Relaxed structures: Y4GaPS2

In Y4GaPS2, every Y atom was replaced by Sc or La. Each began in the structure of Y4GaPS2, and the atoms and the lattice relaxed within its symmetry.

Y4GaPS2 (P2/m), relaxed in PBEsol (our DFT code):
{"group": "P2/m", "cell": {"a": 6.884, "b": 3.884, "c": 6.905, "beta": 108.78}, "sites": [["Ga", "1a", 0, 0, 0], ["P", "1e", 0.5, 0.5, 0], ["S", "1f", 0, 0.5, 0.5], ["S", "1g", 0.5, 0, 0.5], ["Y", "2m", 0.2549, 0, 0.753], ["Y", "2n", 0.2579, 0.5, 0.256]]}

Y4GaPS2 (P2/m), relaxed in r2SCAN-L (VASP):
{"group": "P2/m", "cell": {"a": 6.977, "b": 3.925, "c": 6.985, "beta": 108.88}, "sites": [["Ga", "1a", 0, 0, 0], ["P", "1e", 0.5, 0.5, 0], ["S", "1f", 0, 0.5, 0.5], ["S", "1g", 0.5, 0, 0.5], ["Y", "2m", 0.2536, 0, 0.7575], ["Y", "2n", 0.2548, 0.5, 0.2511]]}

Y4GaPS2 (P2/m), relaxed in r2SCAN+SOC (our DFT code):
{"group": "P2/m", "cell": {"a": 7.001, "b": 3.937, "c": 7.01, "beta": 108.89}, "sites": [["Ga", "1a", 0, 0, 0], ["P", "1e", 0.5, 0.5, 0], ["S", "1f", 0, 0.5, 0.5], ["S", "1g", 0.5, 0, 0.5], ["Y", "2m", 0.2534, 0, 0.7576], ["Y", "2n", 0.2549, 0.5, 0.2513]]}

Y4GaPS2 (P2/m), relaxed in HSE06 (our DFT code):
{"group": "P2/m", "cell": {"a": 6.997, "b": 3.915, "c": 7.002, "beta": 108.78}, "sites": [["Ga", "1a", 0, 0, 0], ["P", "1e", 0.5, 0.5, 0], ["S", "1f", 0, 0.5, 0.5], ["S", "1g", 0.5, 0, 0.5], ["Y", "2m", 0.2539, 0, 0.7572], ["Y", "2n", 0.2563, 0.5, 0.2525]]}

Y4GaPS2 (P2/m), relaxed in HISS+SOC (our DFT code):
{"group": "P2/m", "cell": {"a": 7.006, "b": 3.914, "c": 7.01, "beta": 108.85}, "sites": [["Ga", "1a", 0, 0, 0], ["P", "1f", 0, 0.5, 0.5], ["S", "1e", 0.5, 0.5, 0], ["S", "1g", 0.5, 0, 0.5], ["Y", "2m", 0.2414, 0, 0.7469], ["Y", "2n", 0.2509, 0.5, 0.2554]]}

Y4GaPS2 (P2/m), relaxed in LDA (CP2K):
{"group": "P2/m", "cell": {"a": 6.803, "b": 3.847, "c": 6.824, "beta": 108.79}, "sites": [["Ga", "1a", 0, 0, 0], ["P", "1e", 0.5, 0.5, 0], ["S", "1f", 0, 0.5, 0.5], ["S", "1g", 0.5, 0, 0.5], ["Y", "2m", 0.2545, 0, 0.7524], ["Y", "2n", 0.2575, 0.5, 0.2561]]}

Sc4GaPS2 (P2/m), relaxed in PBEsol (our DFT code):
{"group": "P2/m", "cell": {"a": 6.424, "b": 3.636, "c": 6.53, "beta": 108.53}, "sites": [["Ga", "1a", 0, 0, 0], ["P", "1e", 0.5, 0.5, 0], ["S", "1f", 0, 0.5, 0.5], ["S", "1g", 0.5, 0, 0.5], ["Sc", "2m", 0.256, 0, 0.752], ["Sc", "2n", 0.2601, 0.5, 0.2596]]}

Sc4GaPS2 (P2/m), relaxed in r2SCAN+SOC (our DFT code):
{"group": "P2/m", "cell": {"a": 6.536, "b": 3.682, "c": 6.609, "beta": 108.67}, "sites": [["Ga", "1a", 0, 0, 0], ["P", "1e", 0.5, 0.5, 0], ["S", "1f", 0, 0.5, 0.5], ["S", "1g", 0.5, 0, 0.5], ["Sc", "2m", 0.2543, 0, 0.7567], ["Sc", "2n", 0.2572, 0.5, 0.2547]]}

Sc4GaPS2 (P2/m), relaxed in HSE06 (our DFT code):
{"group": "P2/m", "cell": {"a": 6.544, "b": 3.66, "c": 6.603, "beta": 108.56}, "sites": [["Ga", "1a", 0, 0, 0], ["P", "1e", 0.5, 0.5, 0], ["S", "1f", 0, 0.5, 0.5], ["S", "1g", 0.5, 0, 0.5], ["Sc", "2m", 0.2545, 0, 0.7571], ["Sc", "2n", 0.2582, 0.5, 0.2552]]}

Sc4GaPS2 (P2/m), relaxed in HISS+SOC (our DFT code):
{"group": "P2/m", "cell": {"a": 6.555, "b": 3.66, "c": 6.602, "beta": 108.66}, "sites": [["Ga", "1a", 0, 0, 0], ["P", "1e", 0.5, 0.5, 0], ["S", "1f", 0, 0.5, 0.5], ["S", "1g", 0.5, 0, 0.5], ["Sc", "2m", 0.2533, 0, 0.7593], ["Sc", "2n", 0.2568, 0.5, 0.2529]]}

La4GaPS2 (P2/m), relaxed in PBEsol (our DFT code):
{"group": "P2/m", "cell": {"a": 7.298, "b": 4.155, "c": 7.351, "beta": 109.0}, "sites": [["Ga", "1a", 0, 0, 0], ["La", "2m", 0.2508, 0, 0.7439], ["La", "2n", 0.2585, 0.5, 0.2598], ["P", "1f", 0, 0.5, 0.5], ["S", "1e", 0.5, 0.5, 0], ["S", "1g", 0.5, 0, 0.5]]}

La4GaPS2 (P2/m), relaxed in r2SCAN+SOC (our DFT code):
{"group": "P2/m", "cell": {"a": 7.439, "b": 4.215, "c": 7.473, "beta": 109.06}, "sites": [["Ga", "1a", 0, 0, 0], ["La", "2m", 0.2464, 0, 0.7451], ["La", "2n", 0.2542, 0.5, 0.2567], ["P", "1f", 0, 0.5, 0.5], ["S", "1e", 0.5, 0.5, 0], ["S", "1g", 0.5, 0, 0.5]]}

La4GaPS2 (P2/m), relaxed in HSE06 (our DFT code):
{"group": "P2/m", "cell": {"a": 7.42, "b": 4.192, "c": 7.449, "beta": 108.92}, "sites": [["Ga", "1a", 0, 0, 0], ["La", "2m", 0.2464, 0, 0.7446], ["La", "2n", 0.2557, 0.5, 0.2582], ["P", "1f", 0, 0.5, 0.5], ["S", "1e", 0.5, 0.5, 0], ["S", "1g", 0.5, 0, 0.5]]}

La4GaPS2 (P2/m), relaxed in HISS+SOC (our DFT code):
{"group": "P2/m", "cell": {"a": 7.437, "b": 4.193, "c": 7.461, "beta": 108.92}, "sites": [["Ga", "1a", 0, 0, 0], ["La", "2m", 0.2452, 0, 0.7452], ["La", "2n", 0.2546, 0.5, 0.2574], ["P", "1f", 0, 0.5, 0.5], ["S", "1e", 0.5, 0.5, 0], ["S", "1g", 0.5, 0, 0.5]]}

La4GaPS2 (P2/m), relaxed in LDA (CP2K):
{"group": "P2/m", "cell": {"a": 7.264, "b": 4.143, "c": 7.305, "beta": 109.05}, "sites": [["Ga", "1a", 0, 0, 0], ["La", "2m", 0.2505, 0, 0.7443], ["La", "2n", 0.2578, 0.5, 0.2588], ["P", "1f", 0, 0.5, 0.5], ["S", "1e", 0.5, 0.5, 0], ["S", "1g", 0.5, 0, 0.5]]}

La4GaPS2 (P2/m), held on the lattice of Y4GaPS2, relaxed in r2SCAN (our DFT code):
{"group": "P2/m", "cell": {"a": 6.998, "b": 3.937, "c": 7.011, "beta": 108.87}, "sites": [["Ga", "1a", 0, 0, 0], ["La", "2m", 0.2548, 0, 0.7476], ["La", "2n", 0.2578, 0.5, 0.2574], ["P", "1e", 0.5, 0.5, 0], ["S", "1f", 0, 0.5, 0.5], ["S", "1g", 0.5, 0, 0.5]]}

La4GaPS2 (P2/m), held on the lattice of Y4GaPS2, relaxed in PBEsol (our DFT code):
{"group": "P2/m", "cell": {"a": 6.884, "b": 3.884, "c": 6.905, "beta": 108.78}, "sites": [["Ga", "1a", 0, 0, 0], ["La", "2m", 0.2549, 0, 0.7451], ["La", "2n", 0.2595, 0.5, 0.26], ["P", "1e", 0.5, 0.5, 0], ["S", "1f", 0, 0.5, 0.5], ["S", "1g", 0.5, 0, 0.5]]}

La4GaPS2 (P2/m), held on the lattice of Y4GaPS2, relaxed in r2SCAN+SOC (our DFT code):
{"group": "P2/m", "cell": {"a": 7.0, "b": 3.937, "c": 7.01, "beta": 108.89}, "sites": [["Ga", "1a", 0, 0, 0], ["La", "2m", 0.2547, 0, 0.7476], ["La", "2n", 0.2577, 0.5, 0.2574], ["P", "1e", 0.5, 0.5, 0], ["S", "1f", 0, 0.5, 0.5], ["S", "1g", 0.5, 0, 0.5]]}

La4GaPS2 (P2/m), held on the lattice of Y4GaPS2, relaxed in HSE06 (our DFT code):
{"group": "P2/m", "cell": {"a": 6.997, "b": 3.915, "c": 7.002, "beta": 108.79}, "sites": [["Ga", "1a", 0, 0, 0], ["La", "2m", 0.255, 0, 0.7473], ["La", "2n", 0.2588, 0.5, 0.2585], ["P", "1e", 0.5, 0.5, 0], ["S", "1f", 0, 0.5, 0.5], ["S", "1g", 0.5, 0, 0.5]]}

La4GaPS2 (P2/m), held on the lattice of Y4GaPS2, relaxed in HISS+SOC (our DFT code):
{"group": "P2/m", "cell": {"a": 7.007, "b": 3.913, "c": 7.009, "beta": 108.85}, "sites": [["Ga", "1a", 0, 0, 0], ["La", "2m", 0.2518, 0, 0.7452], ["La", "2n", 0.2577, 0.5, 0.2583], ["P", "1f", 0, 0.5, 0.5], ["S", "1e", 0.5, 0.5, 0], ["S", "1g", 0.5, 0, 0.5]]}
